Relaxed structures: Au2TeS

In Au2TeS, a fraction x of the S atoms was replaced by Se. Every composition used one cell of 8 atoms with 2 of these sites, and the atoms and the lattice relaxed.

Au2TeS (Cmc21), relaxed in PBEsol (doubtful):
{"group": "Cmc2_1", "cell": {"a": 3.865, "b": 12.167, "c": 8.062}, "sites": [["Au", "4a", 0, 0.1019, 0.0385], ["Au", "4a", 0, 0.2626, 0.6305], ["S", "4a", 0, 0.3522, 0.1712], ["Te", "4a", 0, 0.4776, 0.9159]]}

Au2TeS (Cmc21), relaxed in r2SCAN:
{"group": "Cmc2_1", "cell": {"a": 3.799, "b": 12.671, "c": 8.448}, "sites": [["Au", "4a", 0, 0.1066, 0.0372], ["Au", "4a", 0, 0.2583, 0.6164], ["S", "4a", 0, 0.3587, 0.1691], ["Te", "4a", 0, 0.4769, 0.9335]]}

Au2TeS (Cmc21), relaxed in HSE03+SOC (doubtful: it relaxed to a cell whose proportions differ from the given one's by over 8%):
{"group": "Cmc2_1", "cell": {"a": 3.797, "b": 12.706, "c": 8.617}, "sites": [["Au", "4a", 0, 0.109, 0.0395], ["Au", "4a", 0, 0.255, 0.6126], ["S", "4a", 0, 0.3598, 0.1643], ["Te", "4a", 0, 0.4804, 0.9399]]}

Au2TeS (Cmc21), relaxed in HSE06 (doubtful: it relaxed to a cell whose proportions differ from the given one's by over 8%):
{"group": "Cmc2_1", "cell": {"a": 3.804, "b": 12.741, "c": 8.596}, "sites": [["Au", "4a", 0, 0.1078, 0.0395], ["Au", "4a", 0, 0.2557, 0.6121], ["S", "4a", 0, 0.3598, 0.164], ["Te", "4a", 0, 0.4793, 0.9406]]}

Au4Te2SeS (Cm), relaxed in HSE03+SOC (doubtful: it relaxed to a cell whose proportions differ from the given one's by over 8%):
{"group": "Cm", "cell": {"a": 12.554, "b": 3.907, "c": 8.645, "beta": 92.79}, "sites": [["Au", "2a", 0.1, 0, 0.9672], ["Au", "2a", 0.2286, 0.5, 0.8837], ["Au", "2a", 0.2636, 0, 0.3889], ["Au", "2a", 0.4019, 0.5, 0.4592], ["S", "2a", 0.1509, 0.5, 0.3421], ["Se", "2a", 0.347, 0, 0.8215], ["Te", "2a", 0.0295, 0.5, 0.5592], ["Te", "2a", 0.4784, 0, 0.0658]]}

Au4Te2SeS (Cm), relaxed in HSE06 (doubtful: it relaxed to a cell whose proportions differ from the given one's by over 8%):
{"group": "Cm", "cell": {"a": 12.35, "b": 3.994, "c": 8.524, "beta": 92.76}, "sites": [["Au", "2a", 0.0972, 0, 0.968], ["Au", "2a", 0.226, 0.5, 0.881], ["Au", "2a", 0.2658, 0, 0.3851], ["Au", "2a", 0.4051, 0.5, 0.4581], ["S", "2a", 0.1543, 0.5, 0.3432], ["Se", "2a", 0.3438, 0, 0.8222], ["Te", "2a", 0.0299, 0.5, 0.5617], ["Te", "2a", 0.478, 0, 0.0684]]}

Au2TeSe (Cmc21), relaxed in HSE06 (doubtful: it relaxed to a cell whose proportions differ from the given one's by over 8%):
{"group": "Cmc2_1", "cell": {"a": 4.372, "b": 11.2, "c": 8.48}, "sites": [["Au", "4a", 0, 0.0815, 0.0201], ["Au", "4a", 0, 0.2941, 0.6419], ["Se", "4a", 0, 0.3227, 0.1709], ["Te", "4a", 0, 0.4671, 0.9233]]}
